Relaxed structures: SnO2

One point defect at a time was put into SnO2: O vacancy; Sn vacancy. The perfect cell has 24 atoms. Its lattice was held, and the atoms relaxed.

A neutral Sn vacancy in SnO2 (P42/mnm), 24-atom cell, spin-polarized, relaxed in PBE (Quantum ESPRESSO):
{"group": "Immm", "cell": {"a": 6.817, "b": 6.817, "c": 12.95}, "sites": [["O", "4e", 0.1946, 0, 0], ["O", "4f", 0.1825, 0, 0.5], ["O", "8l", 0, 0.2985, 0.1322], ["O", "8l", 0, 0.3071, 0.3748], ["O", "8m", 0.1947, 0, 0.2502], ["Sn", "2b", 0, 0.5, 0.5], ["Sn", "4i", 0, 0, 0.1232], ["Sn", "4i", 0, 0, 0.3726], ["Sn", "4j", 0, 0.5, 0.2481]]}
